Relaxed structures: InGa2Al2As5

In InGa2Al2As5, every As atom was replaced by N, P or Sb. Each began in the structure of InGa2Al2As5, and the atoms and the lattice relaxed within its symmetry.

InGa2Al2As5 (Cm), relaxed in revTPSS (VASP):
{"group": "Cm", "cell": {"a": 13.489, "b": 4.074, "c": 9.989, "beta": 119.38}, "sites": [["Al", "2a", 0.1035, 0.5, 0.4033], ["Al", "2a", 0.4968, 0.5, 0.9973], ["As", "2a", 0.0027, 0, 0.7544], ["As", "2a", 0.0873, 0.5, 0.1469], ["As", "2a", 0.2024, 0, 0.5467], ["As", "2a", 0.2961, 0.5, 0.933], ["As", "2a", 0.4112, 0, 0.3697], ["Ga", "2a", 0.1973, 0, 0.7902], ["Ga", "2a", 0.4036, 0, 0.6096], ["In", "2a", 0.299, 0.5, 0.1989]]}

InGa2Al2As5 (Cm), relaxed in LDA (SIESTA):
{"group": "Cm", "cell": {"a": 13.423, "b": 4.056, "c": 9.934, "beta": 119.43}, "sites": [["Al", "2a", 0.0029, 0, 0.0026], ["Al", "2a", 0.3964, 0, 0.5967], ["As", "2a", 0.0895, 0.5, 0.6321], ["As", "2a", 0.2035, 0, 0.0656], ["As", "2a", 0.2977, 0.5, 0.4528], ["As", "2a", 0.4119, 0, 0.853], ["As", "2a", 0.4977, 0.5, 0.2461], ["Ga", "2a", 0.0967, 0.5, 0.3914], ["Ga", "2a", 0.3025, 0.5, 0.2087], ["In", "2a", 0.2012, 0, 0.801]]}

InGa2Al2N5 (Cm), relaxed in r2SCAN (VASP):
{"group": "Cm", "cell": {"a": 10.685, "b": 3.204, "c": 7.878, "beta": 119.62}, "sites": [["Al", "2a", 0.1034, 0.5, 0.4014], ["Al", "2a", 0.4947, 0.5, 0.9986], ["Ga", "2a", 0.1961, 0, 0.7851], ["Ga", "2a", 0.4051, 0, 0.6132], ["In", "2a", 0.2976, 0.5, 0.1983], ["N", "2a", 0.0049, 0, 0.7654], ["N", "2a", 0.0788, 0.5, 0.1448], ["N", "2a", 0.199, 0, 0.5363], ["N", "2a", 0.2989, 0.5, 0.927], ["N", "2a", 0.4215, 0, 0.3799]]}

InGa2Al2N5 (Cm), relaxed in PBE (VASP):
{"group": "Cm", "cell": {"a": 10.776, "b": 3.233, "c": 7.947, "beta": 119.59}, "sites": [["Al", "2a", 0.005, 0, 0.0013], ["Al", "2a", 0.3967, 0, 0.5988], ["Ga", "2a", 0.0952, 0.5, 0.3872], ["Ga", "2a", 0.3037, 0.5, 0.2144], ["In", "2a", 0.2022, 0, 0.8015], ["N", "2a", 0.0787, 0.5, 0.6204], ["N", "2a", 0.2008, 0, 0.0727], ["N", "2a", 0.3014, 0.5, 0.4639], ["N", "2a", 0.4211, 0, 0.8552], ["N", "2a", 0.4952, 0.5, 0.2347]]}

InGa2Al2N5 (Cm), relaxed in LDA (SIESTA):
{"group": "Cm", "cell": {"a": 10.595, "b": 3.181, "c": 7.821, "beta": 119.6}, "sites": [["Al", "2a", 0.0049, 0, 0.0013], ["Al", "2a", 0.3962, 0, 0.5983], ["Ga", "2a", 0.0951, 0.5, 0.3867], ["Ga", "2a", 0.3041, 0.5, 0.2148], ["In", "2a", 0.2022, 0, 0.802], ["N", "2a", 0.079, 0.5, 0.6203], ["N", "2a", 0.2015, 0, 0.0731], ["N", "2a", 0.3007, 0.5, 0.4629], ["N", "2a", 0.4208, 0, 0.8551], ["N", "2a", 0.4953, 0.5, 0.2354]]}

InGa2Al2P5 (Cm), relaxed in LDA (SIESTA):
{"group": "Cm", "cell": {"a": 12.919, "b": 3.902, "c": 9.565, "beta": 119.39}, "sites": [["Al", "2a", 0.0034, 0, 0.0032], ["Al", "2a", 0.3962, 0, 0.5963], ["Ga", "2a", 0.0964, 0.5, 0.3909], ["Ga", "2a", 0.3028, 0.5, 0.2091], ["In", "2a", 0.2011, 0, 0.801], ["P", "2a", 0.0889, 0.5, 0.6309], ["P", "2a", 0.204, 0, 0.0666], ["P", "2a", 0.2973, 0.5, 0.4524], ["P", "2a", 0.4125, 0, 0.8532], ["P", "2a", 0.4976, 0.5, 0.2463]]}

InGa2Al2Sb5 (Cm), relaxed in r2SCAN (VASP):
{"group": "Cm", "cell": {"a": 14.605, "b": 4.412, "c": 10.807, "beta": 119.43}, "sites": [["Al", "2a", 0.1033, 0.5, 0.4036], ["Al", "2a", 0.497, 0.5, 0.9969], ["Ga", "2a", 0.1977, 0, 0.7921], ["Ga", "2a", 0.4034, 0, 0.6078], ["In", "2a", 0.2991, 0.5, 0.1992], ["Sb", "2a", 0.0021, 0, 0.7522], ["Sb", "2a", 0.0898, 0.5, 0.1475], ["Sb", "2a", 0.203, 0, 0.5489], ["Sb", "2a", 0.296, 0.5, 0.9357], ["Sb", "2a", 0.4087, 0, 0.366]]}

InGa2Al2Sb5 (Cm), relaxed in PBE (VASP):
{"group": "Cm", "cell": {"a": 14.762, "b": 4.461, "c": 10.919, "beta": 119.46}, "sites": [["Al", "2a", 0.103, 0.5, 0.403], ["Al", "2a", 0.4972, 0.5, 0.9974], ["Ga", "2a", 0.1978, 0, 0.7923], ["Ga", "2a", 0.4031, 0, 0.6079], ["In", "2a", 0.2992, 0.5, 0.1994], ["Sb", "2a", 0.0021, 0, 0.7529], ["Sb", "2a", 0.0898, 0.5, 0.1473], ["Sb", "2a", 0.2022, 0, 0.5479], ["Sb", "2a", 0.2966, 0.5, 0.9361], ["Sb", "2a", 0.4089, 0, 0.3658]]}

InGa2Al2Sb5 (Cm), relaxed in revTPSS (VASP):
{"group": "Cm", "cell": {"a": 14.582, "b": 4.407, "c": 10.79, "beta": 119.44}, "sites": [["Al", "2a", 0.1034, 0.5, 0.4038], ["Al", "2a", 0.4971, 0.5, 0.9966], ["Ga", "2a", 0.1974, 0, 0.7921], ["Ga", "2a", 0.4032, 0, 0.6084], ["In", "2a", 0.2993, 0.5, 0.199], ["Sb", "2a", 0.0021, 0, 0.7518], ["Sb", "2a", 0.0898, 0.5, 0.1474], ["Sb", "2a", 0.2032, 0, 0.5493], ["Sb", "2a", 0.2957, 0.5, 0.935], ["Sb", "2a", 0.4088, 0, 0.3667]]}

InGa2Al2Sb5 (Cm), relaxed in LDA (SIESTA):
{"group": "Cm", "cell": {"a": 14.473, "b": 4.375, "c": 10.709, "beta": 119.47}, "sites": [["Al", "2a", 0.1034, 0.5, 0.4037], ["Al", "2a", 0.4974, 0.5, 0.997], ["Ga", "2a", 0.1978, 0, 0.7928], ["Ga", "2a", 0.4031, 0, 0.6075], ["In", "2a", 0.2989, 0.5, 0.199], ["Sb", "2a", 0.0019, 0, 0.7517], ["Sb", "2a", 0.0901, 0.5, 0.1475], ["Sb", "2a", 0.2029, 0, 0.5493], ["Sb", "2a", 0.2962, 0.5, 0.9363], ["Sb", "2a", 0.4083, 0, 0.3652]]}

InGa2Al2P5 (Cm), held on the lattice of InGa2Al2As5, relaxed in r2SCAN (VASP):
{"group": "Cm", "cell": {"a": 13.481, "b": 4.069, "c": 9.977, "beta": 119.4}, "sites": [["Al", "2a", 0.0038, 0, 0.0032], ["Al", "2a", 0.3971, 0, 0.5971], ["Ga", "2a", 0.0966, 0.5, 0.3923], ["Ga", "2a", 0.3022, 0.5, 0.2087], ["In", "2a", 0.2003, 0, 0.7996], ["P", "2a", 0.0887, 0.5, 0.6314], ["P", "2a", 0.2031, 0, 0.0657], ["P", "2a", 0.2981, 0.5, 0.453], ["P", "2a", 0.4122, 0, 0.8532], ["P", "2a", 0.4978, 0.5, 0.2459]]}

InGa2Al2P5 (Cm), held on the lattice of InGa2Al2As5, relaxed in PBE (VASP):
{"group": "Cm", "cell": {"a": 13.646, "b": 4.121, "c": 10.096, "beta": 119.43}, "sites": [["Al", "2a", 0.1024, 0.5, 0.4022], ["Al", "2a", 0.4963, 0.5, 0.9972], ["Ga", "2a", 0.1981, 0, 0.7915], ["Ga", "2a", 0.4033, 0, 0.6078], ["In", "2a", 0.2998, 0.5, 0.2007], ["P", "2a", 0.0022, 0, 0.7549], ["P", "2a", 0.0877, 0.5, 0.1467], ["P", "2a", 0.2011, 0, 0.5458], ["P", "2a", 0.2976, 0.5, 0.935], ["P", "2a", 0.4114, 0, 0.3682]]}

InGa2Al2P5 (Cm), held on the lattice of InGa2Al2As5, relaxed in LDA (SIESTA):
{"group": "Cm", "cell": {"a": 13.423, "b": 4.056, "c": 9.934, "beta": 119.43}, "sites": [["Al", "2a", 0.1031, 0.5, 0.4032], ["Al", "2a", 0.4965, 0.5, 0.9968], ["Ga", "2a", 0.1978, 0, 0.7918], ["Ga", "2a", 0.4032, 0, 0.6075], ["In", "2a", 0.2995, 0.5, 0.2002], ["P", "2a", 0.0021, 0, 0.7533], ["P", "2a", 0.0884, 0.5, 0.1469], ["P", "2a", 0.2021, 0, 0.5477], ["P", "2a", 0.2967, 0.5, 0.9349], ["P", "2a", 0.4105, 0, 0.3676]]}
